Relaxed structures from a DFT study of interstitial Si in Dy2O3 (Ia-3)

They can include metastable forms and reference structures, such as a clean host or a free molecule. Learned potentials proposed many of the starting structures, and made any amorphous part.

A periodic cell (Dy32O48Si, charge +2), relaxed in r2SCAN:
81
Lattice="0 0 -10.5989 0 10.5989 0 10.5989 0 0" pbc="T T T"
Dy 5.287 5.288 -10.595
Dy 7.858 7.507 -10.574
Dy 5.376 10.597 -10.578
Dy 2.694 3.062 -10.461
Si 0.983 0.981 -9.62
O 3.99 1.418 -9.594
O 6.825 3.943 -9.57
O 1.49 6.829 -9.516
O 8.983 9.122 -9.508
O 9.88 1.225 -9.445
O 1.149 9.878 -9.385
O 1.012 3.989 -9.186
O 6.29 6.771 -9.202
O 4.199 9.162 -9.2
O 6.829 1.09 -9.114
O 3.926 4.271 -9.068
O 9.241 6.356 -9.078
Dy 5.382 2.679 -8.293
Dy 10.552 7.946 -8.269
Dy 3.067 0.144 -7.91
Dy 7.622 5.307 -7.923
Dy 2.312 5.382 -7.926
Dy 8.322 10.569 -7.909
Dy 5.288 7.969 -7.601
Dy 0.145 2.694 -7.54
O 9.26 4.255 -6.804
O 3.939 6.378 -6.771
O 6.695 9.575 -6.808
O 4.273 1.535 -6.677
O 6.376 3.832 -6.666
O 1.036 6.826 -6.661
O 1.42 1.01 -6.614
O 9.583 9.121 -6.619
O 9.164 1.405 -6.406
O 1.538 3.927 -6.331
O 6.8 6.698 -6.342
O 3.803 9.26 -6.348
Dy 5.293 0.01 -5.315
Dy 7.97 3.004 -5.318
Dy 0.011 5.288 -5.315
Dy 5.315 5.314 -5.29
Dy 2.682 7.623 -5.296
Dy 7.942 8.283 -5.295
Dy 10.597 0.027 -5.229
Dy 2.68 2.312 -5.222
O 6.775 1.403 -4.313
O 9.102 6.647 -4.284
O 3.833 3.939 -4.227
O 1.527 9.24 -4.249
O 6.324 9.101 -3.957
O 9.576 3.797 -3.91
O 4.264 6.8 -3.906
O 3.945 1.034 -3.778
O 1.091 1.491 -3.776
O 6.7 4.263 -3.805
O 1.404 6.29 -3.832
O 9.237 9.549 -3.696
Dy 0.03 7.857 -3.098
Dy 5.308 2.681 -2.984
Dy 7.507 0.03 -2.745
Dy 8.284 5.311 -2.663
Dy 2.337 10.55 -2.66
Dy 3.005 5.288 -2.634
Dy 10.569 2.696 -2.283
Dy 5.312 7.942 -2.322
O 9.121 1.098 -1.619
O 6.647 6.321 -1.503
O 1.1 8.982 -1.485
O 3.987 9.583 -1.484
O 6.357 1.528 -1.364
O 1.405 4.197 -1.443
O 9.548 6.909 -1.368
O 4.255 3.8 -1.346
O 6.908 9.236 -1.056
O 9.121 3.987 -1.022
O 3.799 6.694 -1.028
O 1.22 1.152 -0.724
Dy 10.041 10.037 -0.569
Dy 7.947 2.337 -0.052
Dy 0.028 5.375 -0.008
Dy 2.698 8.32 -0.037

A periodic cell (Dy32O48Si, charge +4), relaxed in r2SCAN:
81
Lattice="0 0 -10.5989 0 10.5989 0 10.5989 0 0" pbc="T T T"
Dy 7.896 2.295 -10.593
Dy 2.721 3.024 -10.591
Dy 10.595 5.365 -10.58
Dy 0.024 10.552 -10.582
O 3.823 1.39 -9.584
O 6.792 3.926 -9.585
O 1.534 6.706 -9.577
O 9.088 9.206 -9.584
O 6.34 6.804 -9.258
O 4.278 9.111 -9.259
O 6.669 1.022 -9.141
O 9.494 1.442 -9.116
O 1.12 3.872 -9.119
O 3.947 4.294 -9.135
O 9.239 6.363 -9.092
O 1.38 9.554 -9.095
Dy 5.31 2.657 -8.354
Dy 0.012 7.959 -8.34
Dy 2.397 5.437 -8.083
Dy 8.214 10.47 -8.095
Dy 7.59 5.316 -7.996
Dy 3.029 10.597 -7.994
Dy 0.009 2.658 -7.759
Dy 5.308 7.957 -7.638
O 1.427 1.095 -6.809
O 9.191 4.221 -6.81
O 3.935 6.361 -6.798
O 6.681 9.552 -6.801
O 4.36 1.467 -6.715
O 6.263 3.845 -6.714
O 1.073 6.785 -6.723
O 9.545 9.139 -6.725
O 6.824 6.687 -6.367
O 3.796 9.227 -6.365
O 1.04 3.607 -5.755
O 9.591 1.721 -5.735
Dy 10.474 5.574 -5.397
Dy 0.14 10.349 -5.398
Dy 2.909 2.268 -5.349
Dy 7.716 3.052 -5.345
Dy 5.31 5.377 -5.306
Dy 2.7 7.612 -5.292
Dy 7.916 8.307 -5.293
Dy 5.312 10.538 -5.307
Si 0.02 2.668 -4.872
O 6.786 1.37 -4.319
O 3.835 3.948 -4.318
O 9.042 6.673 -4.208
O 1.574 9.252 -4.21
O 0.938 1.687 -3.94
O 9.706 3.658 -3.943
O 1.317 6.359 -3.858
O 4.245 6.807 -3.93
O 6.374 9.109 -3.929
O 9.3 9.56 -3.858
O 3.892 1.066 -3.823
O 6.733 4.252 -3.822
Dy 5.311 2.66 -2.979
Dy 0.01 7.96 -2.938
Dy 7.652 0.007 -2.671
Dy 2.965 5.311 -2.672
Dy 8.271 5.33 -2.585
Dy 2.351 10.589 -2.585
Dy 5.309 7.957 -2.327
Dy 0.011 2.66 -1.99
O 6.69 6.346 -1.532
O 3.928 9.569 -1.532
O 9.232 1.031 -1.412
O 6.366 1.501 -1.415
O 4.253 3.816 -1.413
O 1.387 4.288 -1.41
O 9.561 6.794 -1.359
O 1.059 9.124 -1.36
O 3.806 6.676 -1.076
O 6.811 9.239 -1.076
O 1.504 1.378 -0.999
O 9.114 3.94 -1
Dy 5.303 0.004 -0.044
Dy 5.312 5.314 -0.043
Dy 7.923 7.61 -0.026
Dy 2.695 8.304 -0.025

A periodic cell (Dy32O48Si), relaxed in r2SCAN:
81
Lattice="0 0 -10.5989 0 10.5989 0 10.5989 0 0" pbc="T T T"
Dy 7.931 2.263 -10.549
Dy 2.704 3.015 -10.541
Dy 0.009 5.344 -10.517
Dy 0.008 10.557 -10.534
O 6.802 3.915 -9.554
O 1.489 6.721 -9.576
O 9.127 9.185 -9.57
O 3.839 1.37 -9.547
O 6.356 6.779 -9.264
O 4.273 9.081 -9.268
O 9.573 1.479 -9.195
O 1.052 3.805 -9.219
O 6.659 1.006 -9.127
O 3.992 4.264 -9.131
O 9.226 6.371 -9.071
O 1.403 9.531 -9.086
Dy 5.338 2.642 -8.317
Dy 0.012 7.951 -8.286
Dy 7.627 5.287 -7.958
Dy 2.421 5.378 -8.04
Dy 8.241 10.532 -7.986
Dy 3.026 10.58 -7.966
Dy 5.327 7.942 -7.641
Dy 0.038 2.637 -7.53
O 1.441 0.996 -6.785
O 9.244 4.271 -6.772
O 3.985 6.375 -6.799
O 6.663 9.517 -6.772
O 4.346 1.48 -6.7
O 6.346 3.8 -6.685
O 1.105 6.827 -6.679
O 9.52 9.029 -6.679
O 1.729 4.027 -6.557
O 8.95 1.251 -6.436
O 6.829 6.662 -6.384
O 3.83 9.224 -6.369
Dy 2.809 2.443 -5.455
Dy 7.917 2.913 -5.361
Dy 0.155 5.35 -5.388
Dy 10.545 10.536 -5.375
Dy 5.363 5.328 -5.293
Dy 2.707 7.635 -5.293
Dy 7.947 8.236 -5.288
Dy 5.297 10.562 -5.285
Si 0.258 2.747 -4.462
O 6.767 1.338 -4.254
O 3.928 3.942 -4.307
O 9.151 6.551 -4.273
O 1.505 9.25 -4.281
O 3.814 1.09 -3.854
O 4.27 6.782 -3.928
O 6.341 9.078 -3.922
O 6.718 4.235 -3.815
O 1.406 6.394 -3.827
O 9.203 9.467 -3.82
O 9.428 3.458 -3.733
O 0.48 1.241 -3.621
Dy 5.313 2.639 -3.011
Dy 0.008 7.931 -2.997
Dy 2.944 5.215 -2.703
Dy 8.303 5.26 -2.624
Dy 2.268 10.588 -2.641
Dy 7.644 10.59 -2.645
Dy 5.293 7.925 -2.318
Dy 0.023 2.67 -1.868
O 6.7 6.325 -1.537
O 3.911 9.556 -1.547
O 9.189 0.978 -1.36
O 6.344 1.483 -1.386
O 4.265 3.781 -1.401
O 9.557 6.784 -1.379
O 1.044 9.096 -1.38
O 1.413 4.332 -1.335
O 3.806 6.643 -1.064
O 6.794 9.213 -1.054
O 1.552 1.351 -0.943
O 9.076 3.956 -0.92
Dy 5.33 5.284 -0.052
Dy 7.957 7.6 -0.02
Dy 2.664 8.279 -0.037
Dy 5.287 10.595 -0.043

A periodic cell (Dy32O48Si, charge +1, atomic moments summing to 0.6 μB), relaxed in r2SCAN:
81
Lattice="0 0 -10.5989 0 10.5989 0 10.5989 0 0" pbc="T T T"
Dy 2.701 3.005 -10.566
Dy 7.914 2.26 -10.536
Dy 0.01 5.336 -10.546
Dy 10.598 10.537 -10.529
O 6.801 3.917 -9.551
O 1.481 6.717 -9.595
O 3.828 1.367 -9.55
O 9.105 9.194 -9.543
O 1.053 3.8 -9.25
O 6.362 6.779 -9.252
O 4.268 9.092 -9.25
O 9.575 1.482 -9.185
O 6.667 1.006 -9.106
O 3.981 4.259 -9.146
O 9.23 6.348 -9.08
O 1.391 9.541 -9.07
Dy 5.328 2.644 -8.329
Dy 0.005 7.941 -8.305
Dy 2.428 5.386 -8.056
Dy 7.627 5.286 -7.958
Dy 3.021 10.58 -7.958
Dy 8.262 10.559 -7.949
Dy 0.05 2.649 -7.573
Dy 5.333 7.95 -7.636
O 3.988 6.375 -6.799
O 6.673 9.53 -6.76
O 1.437 1.03 -6.729
O 4.353 1.476 -6.708
O 6.323 3.801 -6.689
O 9.248 4.243 -6.748
O 1.108 6.851 -6.696
O 9.52 9.017 -6.681
O 1.728 4.036 -6.573
O 9.044 1.276 -6.355
O 6.83 6.659 -6.375
O 3.825 9.225 -6.363
Dy 2.851 2.452 -5.48
Dy 7.849 2.914 -5.372
Dy 0.138 5.399 -5.428
Dy 10.583 10.437 -5.386
Dy 5.353 5.337 -5.291
Dy 2.715 7.626 -5.298
Dy 7.939 8.236 -5.278
Dy 5.289 10.556 -5.279
Si 0.221 2.733 -4.524
O 6.755 1.338 -4.25
O 3.897 3.959 -4.282
O 9.148 6.553 -4.275
O 1.52 9.231 -4.256
O 3.805 1.105 -3.854
O 4.275 6.793 -3.924
O 6.344 9.082 -3.916
O 9.478 3.454 -3.771
O 6.723 4.222 -3.822
O 1.402 6.36 -3.838
O 9.224 9.468 -3.814
O 0.519 1.306 -3.682
Dy 5.301 2.637 -2.998
Dy 0.011 7.913 -2.983
Dy 2.977 5.263 -2.67
Dy 8.291 5.274 -2.624
Dy 2.289 10.579 -2.629
Dy 7.636 10.58 -2.645
Dy 5.302 7.935 -2.308
Dy 10.578 2.627 -1.853
O 6.7 6.326 -1.536
O 3.915 9.564 -1.537
O 9.182 0.972 -1.354
O 6.342 1.483 -1.379
O 4.267 3.794 -1.397
O 1.394 4.293 -1.404
O 9.552 6.778 -1.379
O 1.044 9.09 -1.37
O 3.811 6.659 -1.052
O 1.53 1.338 -0.961
O 6.794 9.214 -1.049
O 9.064 3.941 -0.947
Dy 5.333 5.289 -0.041
Dy 7.954 7.602 -0.014
Dy 2.665 8.288 -0.022
Dy 5.295 10.591 -0.026

A periodic cell (Dy32O48Si, charge +3, atomic moments summing to 0.6 μB), relaxed in r2SCAN:
81
Lattice="0 0 -10.5989 0 10.5989 0 10.5989 0 0" pbc="T T T"
Dy 2.73 3.021 -10.557
Dy 10.588 5.362 -10.564
Dy 0.006 10.546 -10.573
O 3.836 1.382 -9.58
O 6.804 3.918 -9.593
O 1.528 6.701 -9.566
O 9.101 9.206 -9.592
O 6.334 6.796 -9.265
O 4.266 9.105 -9.272
O 6.657 0.976 -9.241
O 9.528 1.448 -9.18
O 1.102 3.864 -9.088
O 3.956 4.287 -9.111
O 9.232 6.368 -9.088
O 1.381 9.548 -9.1
Dy 5.374 2.619 -8.329
Dy 10.589 7.98 -8.333
Dy 2.391 5.429 -8.067
Dy 8.133 10.524 -8.077
Dy 3.023 -0.001 -7.998
Dy 7.575 5.322 -7.988
Dy 10.558 2.639 -7.735
Dy 5.29 7.942 -7.651
O 1.425 1.092 -6.811
O 9.183 4.249 -6.794
O 3.923 6.363 -6.783
O 6.664 9.5 -6.829
O 4.341 1.467 -6.726
O 6.209 3.923 -6.727
O 1.065 6.794 -6.716
O 9.54 9.158 -6.718
O 6.818 6.696 -6.366
O 3.801 9.235 -6.37
O 9.662 1.76 -5.664
O 1.062 3.633 -5.743
Dy 7.703 2.96 -5.458
Dy 2.915 2.27 -5.353
Dy 10.462 5.581 -5.394
Dy 0.127 10.371 -5.391
Dy 5.327 5.379 -5.289
Dy 2.699 7.623 -5.292
Dy 7.919 8.306 -5.309
Dy 5.359 10.569 -5.344
Si 0.067 2.714 -4.822
O 6.78 1.364 -4.257
O 3.833 3.951 -4.311
O 9.036 6.682 -4.204
O 1.564 9.263 -4.214
O 0.99 1.721 -3.908
O 9.759 3.699 -3.901
O 6.74 4.231 -3.857
O 4.227 6.812 -3.921
O 6.374 9.104 -3.946
O 9.295 9.559 -3.855
O 3.904 1.064 -3.837
O 1.316 6.369 -3.849
Dy 5.328 2.664 -2.989
Dy 0.003 7.963 -2.934
Dy 7.649 0.005 -2.674
Dy 2.961 5.303 -2.666
Dy 8.267 5.305 -2.607
Dy 2.353 10.597 -2.595
Dy 5.312 7.948 -2.335
Dy 0.027 2.662 -1.964
O 3.916 9.545 -1.554
O 6.688 6.328 -1.538
O 9.239 1.026 -1.437
O 6.358 1.498 -1.423
O 4.25 3.807 -1.403
O 1.397 4.294 -1.379
O 9.558 6.787 -1.357
O 1.065 9.119 -1.368
O 3.807 6.667 -1.073
O 6.801 9.225 -1.093
O 1.524 1.373 -0.99
O 9.116 3.94 -0.999
Dy 5.284 10.595 -0.076
Dy 7.902 2.28 -0.012
Dy 5.31 5.3 -0.035
Dy 7.921 7.618 -0.022
Dy 2.687 8.291 -0.028

A periodic cell (Dy32O48Si, charge +2), relaxed in r2SCAN:
81
Lattice="0 0 -10.5989 0 10.5989 0 10.5989 0 0" pbc="T T T"
Dy 10.578 0.049 -10.594
Dy 7.893 7.644 -10.594
O 1.431 6.726 -9.681
O 3.781 1.394 -9.581
O 6.771 3.925 -9.576
O 9.08 9.26 -9.573
O 1.026 3.838 -9.268
O 6.304 6.757 -9.252
O 4.265 9.094 -9.272
O 9.535 1.552 -9.233
O 3.917 4.29 -9.219
O 6.641 1.075 -9.128
O 9.207 6.371 -9.121
O 1.359 9.557 -9.138
Dy 5.277 2.675 -8.289
Dy 10.574 7.974 -8.323
Dy 2.269 5.337 -8.249
Dy 8.27 0.035 -7.995
Dy 7.637 5.276 -8.004
Dy 3.003 10.54 -8.026
Dy 0.001 2.643 -7.659
Dy 5.344 7.998 -7.671
O 1.357 0.995 -6.86
O 6.654 9.535 -6.882
O 9.338 4.293 -6.785
O 4.291 1.352 -6.738
O 6.421 3.82 -6.664
O 1.075 6.777 -6.705
O 9.538 9.116 -6.71
O 1.867 3.824 -6.491
O 3.736 5.744 -6.517
O 9.109 1.398 -6.403
O 6.788 6.706 -6.434
O 3.805 9.07 -6.396
Dy 2.667 1.966 -5.366
Si 2.755 4.82 -5.449
Dy 10.54 0.007 -5.331
Dy 8.008 2.97 -5.318
Dy 7.953 8.325 -5.34
Dy 5.332 10.539 -5.329
Dy 5.592 5.373 -5.214
Dy 10.544 5.442 -5.198
Dy 2.538 7.662 -5.191
O 3.863 3.825 -4.646
O 6.783 1.353 -4.311
O 9.016 6.705 -4.261
O 1.453 9.311 -4.269
O 1.014 1.498 -3.958
O 6.333 9.068 -3.965
O 9.571 3.86 -3.944
O 4.239 6.758 -3.939
O 9.146 9.632 -3.886
O 3.939 0.987 -3.837
O 6.699 4.2 -3.759
O 1.206 6.635 -3.525
Dy 5.302 2.608 -3.029
Dy 10.45 8.105 -2.881
Dy 7.578 0.017 -2.671
Dy 2.268 0.022 -2.638
Dy 8.278 5.316 -2.622
Dy 2.842 5.432 -2.599
Dy 10.566 2.655 -2.341
Dy 5.277 7.97 -2.325
O 9.194 1.046 -1.513
O 4.178 3.834 -1.53
O 1.314 4.266 -1.517
O 6.643 6.371 -1.539
O 3.902 9.58 -1.527
O 6.304 1.526 -1.416
O 9.461 6.836 -1.354
O 1.009 9.193 -1.366
O 1.462 1.406 -1.07
O 9.066 3.932 -1.064
O 6.762 9.251 -1.07
O 3.776 6.695 -1.048
Dy 2.641 2.993 -0.082
Dy 5.311 5.28 -0.089
Dy 10.52 5.326 -0.06
Dy 2.621 8.341 -0.062
Dy 5.278 0.031 -0.033
Dy 7.919 2.318 -0.029

A periodic cell (Dy32O48Si, charge +1, atomic moments summing to 0.6 μB), relaxed in r2SCAN:
81
Lattice="0 0 -10.5989 0 10.5989 0 10.5989 0 0" pbc="T T T"
Dy 7.904 2.295 -10.593
Dy 5.275 5.289 -10.564
Dy 10.43 5.43 -10.565
Dy 2.625 8.287 -10.593
Dy 7.77 7.757 -10.482
Dy 10.561 10.574 -10.534
O 3.713 1.394 -9.574
O 6.757 3.916 -9.555
O 1.418 6.685 -9.592
O 9.047 9.26 -9.472
O 0.984 3.842 -9.36
O 9.505 1.505 -9.22
O 6.245 6.742 -9.172
O 4.234 9.123 -9.225
O 6.605 1.054 -9.11
O 3.873 4.224 -9.136
O 1.352 9.546 -9.076
O 9.171 6.364 -9.027
Dy 5.242 2.637 -8.284
Dy 10.556 8.011 -8.284
Dy 2.304 5.308 -8.03
Dy 7.55 5.267 -7.958
Dy 2.942 0.007 -7.944
Dy 8.216 0.026 -7.925
Dy 10.585 2.63 -7.661
Dy 5.249 7.951 -7.604
O 1.327 1.058 -6.79
O 9.168 4.193 -6.794
O 3.916 6.315 -6.808
O 6.607 9.548 -6.796
O 4.179 1.497 -6.677
O 6.341 3.743 -6.666
O 1.077 6.871 -6.716
O 9.497 9.102 -6.65
O 9.088 1.375 -6.391
O 1.456 3.97 -6.448
O 6.806 6.663 -6.361
O 3.723 9.202 -6.351
Dy 10.499 5.416 -5.61
Dy 5.352 5.282 -5.359
Dy 10.523 0.016 -5.271
Dy 2.595 2.342 -5.301
Dy 7.941 2.891 -5.271
Dy 2.658 7.607 -5.315
Dy 7.897 8.304 -5.296
Dy 5.21 10.582 -5.31
O 6.659 1.362 -4.362
O 3.91 3.9 -4.32
O 9.111 6.686 -4.265
O 1.426 9.111 -4.198
O 4.298 6.806 -3.962
O 1.059 1.421 -3.937
O 1.464 6.016 -3.873
O 6.298 9.125 -3.931
O 3.874 1.04 -3.802
O 10.162 4.164 -3.761
O 6.776 4.255 -3.817
O 9.166 9.533 -3.785
Dy 5.313 2.608 -3.04
Dy 10.446 8.019 -2.861
Si 0.48 5.188 -2.764
Dy 7.578 0.064 -2.707
Dy 3.321 5.274 -2.69
Dy 2.273 10.557 -2.659
Dy 8.215 5.418 -2.566
Dy 10.421 2.35 -2.373
Dy 5.281 8.012 -2.299
O 1.464 4.128 -1.902
O 6.57 6.36 -1.478
O 3.876 9.558 -1.489
O 9.136 0.893 -1.354
O 6.311 1.512 -1.395
O 4.275 3.773 -1.379
O 1.015 9.1 -1.329
O 9.241 7.089 -1.221
O 1.402 1.355 -1.063
O 9.096 3.921 -1.085
O 6.708 9.289 -1.05
O 3.795 6.677 -1.031
Dy 2.607 2.96 -0.051
Dy 5.235 0.041 -0.022

A periodic cell (Dy32O48Si, charge +1, atomic moments summing to 0.8 μB), relaxed in r2SCAN:
81
Lattice="0 0 -10.5989 0 10.5989 0 10.5989 0 0" pbc="T T T"
Dy 5.344 0 -10.577
Dy 2.705 3.067 -10.454
Si 0.985 0.985 -9.62
O 3.983 1.436 -9.566
O 6.833 3.944 -9.573
O 1.496 6.81 -9.514
O 8.98 9.137 -9.488
O 9.875 1.281 -9.418
O 1.188 9.874 -9.323
O 1.04 3.983 -9.168
O 6.325 6.806 -9.236
O 4.185 9.165 -9.19
O 6.811 1.091 -9.109
O 3.947 4.293 -9.064
O 9.246 6.362 -9.103
Dy 5.386 2.687 -8.287
Dy 10.554 7.952 -8.286
Dy 3.069 0.15 -7.9
Dy 7.631 5.326 -7.946
Dy 2.319 5.386 -7.917
Dy 8.317 10.576 -7.918
Dy 5.293 7.969 -7.615
Dy 0.152 2.705 -7.536
O 9.262 4.271 -6.8
O 3.937 6.388 -6.767
O 6.688 9.581 -6.813
O 4.294 1.54 -6.658
O 6.387 3.836 -6.668
O 1.032 6.834 -6.66
O 9.588 9.126 -6.664
O 1.437 1.038 -6.622
O 9.167 1.415 -6.421
O 6.788 6.691 -6.364
O 1.541 3.947 -6.311
O 3.806 9.261 -6.333
Dy 0.001 0.028 -5.262
Dy 5.31 0.005 -5.291
Dy 7.97 2.989 -5.312
Dy 0.006 5.314 -5.296
Dy 5.314 5.314 -5.29
Dy 2.659 7.63 -5.277
Dy 7.944 8.291 -5.324
Dy 2.688 2.317 -5.218
O 6.807 1.368 -4.281
O 9.072 6.65 -4.285
O 3.837 3.937 -4.217
O 1.501 9.245 -4.242
O 6.321 9.071 -3.954
O 9.582 3.792 -3.917
O 4.241 6.787 -3.913
O 9.202 9.571 -3.882
O 3.946 1.031 -3.771
O 1.092 1.496 -3.794
O 6.693 4.24 -3.818
O 1.369 6.324 -3.798
Dy 5.328 2.659 -2.975
Dy 10.529 7.924 -3.044
Dy 8.292 5.281 -2.661
Dy 7.561 10.529 -2.681
Dy 2.32 10.554 -2.652
Dy 2.99 5.293 -2.634
Dy 10.576 2.687 -2.289
Dy 5.282 7.944 -2.313
O 9.137 1.117 -1.624
O 6.65 6.319 -1.533
O 1.117 8.981 -1.467
O 3.941 9.588 -1.478
O 6.363 1.502 -1.359
O 1.416 4.183 -1.44
O 9.571 6.723 -1.403
O 4.271 3.804 -1.344
O 9.127 3.94 -1.016
O 3.794 6.688 -1.023
O 6.724 9.202 -1.034
O 1.282 1.187 -0.73
Dy 10.068 10.068 -0.537
Dy 7.952 2.319 -0.051
Dy 7.924 7.56 -0.076
Dy 0.028 5.343 -0.006
Dy 5.314 5.308 -0.001
Dy 2.688 8.316 -0.028

A periodic cell (Dy32O48Si), relaxed in r2SCAN:
81
Lattice="0 0 -10.5989 0 10.5989 0 10.5989 0 0" pbc="T T T"
Dy 5.303 5.238 -10.564
Dy 7.961 7.541 -10.574
Dy 2.625 8.289 -10.555
Dy 5.318 0.006 -10.511
O 3.832 1.388 -9.566
O 6.78 3.869 -9.59
O 1.484 6.629 -9.576
O 9.107 9.185 -9.584
O 9.568 1.455 -9.287
O 1.04 3.757 -9.279
O 6.335 6.743 -9.207
O 4.273 9.062 -9.214
O 1.336 9.532 -9.153
O 6.702 1.059 -9.083
O 3.915 4.212 -9.095
O 9.247 6.284 -9.142
Dy 5.298 2.605 -8.292
Dy 10.586 7.918 -8.344
Dy 2.912 0.036 -8.031
Dy 7.663 5.218 -8.002
Dy 2.284 5.251 -7.973
Dy 8.29 10.565 -7.981
Dy 10.587 2.615 -7.657
Dy 5.281 7.916 -7.529
O 1.341 1.054 -6.813
O 9.246 4.195 -6.793
O 3.875 6.248 -6.773
O 6.684 9.548 -6.797
O 4.234 1.461 -6.663
O 6.398 3.705 -6.705
O 0.967 6.749 -6.719
O 9.588 9.086 -6.722
O 3.584 9.269 -6.559
O 9.082 1.342 -6.404
O 1.491 3.892 -6.38
O 6.954 6.527 -6.418
Dy 5.349 5.134 -5.425
Dy 2.508 7.712 -5.431
Dy 8.054 8.202 -5.405
Dy 10.555 0.017 -5.311
Dy 2.629 2.299 -5.311
Dy 7.96 2.894 -5.299
Dy 0.014 5.229 -5.307
Dy 5.129 10.49 -5.309
Si 5.214 7.803 -4.533
O 6.755 1.236 -4.271
O 3.802 3.977 -4.274
O 9.153 6.611 -4.274
O 1.319 9.191 -4.346
O 1.058 1.445 -3.95
O 9.559 3.743 -3.942
O 1.483 6.352 -3.852
O 3.904 1.105 -3.82
O 6.683 4.154 -3.843
O 3.977 8.781 -3.824
O 6.489 8.783 -3.813
O 9.189 9.513 -3.841
Dy 5.305 2.598 -2.994
Dy 10.584 7.912 -3.02
Dy 2.419 10.417 -2.757
Dy 8.252 5.271 -2.673
Dy 7.614 10.542 -2.652
Dy 2.967 5.229 -2.621
Dy 0.019 2.575 -2.341
Dy 5.265 8.002 -1.948
O 9.216 0.998 -1.556
O 1.387 4.213 -1.551
O 6.354 1.461 -1.383
O 4.245 3.767 -1.38
O 6.685 6.283 -1.41
O 9.544 6.748 -1.398
O 1.059 9.035 -1.418
O 3.887 9.644 -1.272
O 1.51 1.309 -1.086
O 9.107 3.889 -1.08
O 3.766 6.636 -1.061
O 6.823 9.231 -0.964
Dy 0.001 10.554 -0.077
Dy 7.956 2.278 -0.034
Dy 2.647 2.922 -0.034
Dy 0.002 5.259 -0.048
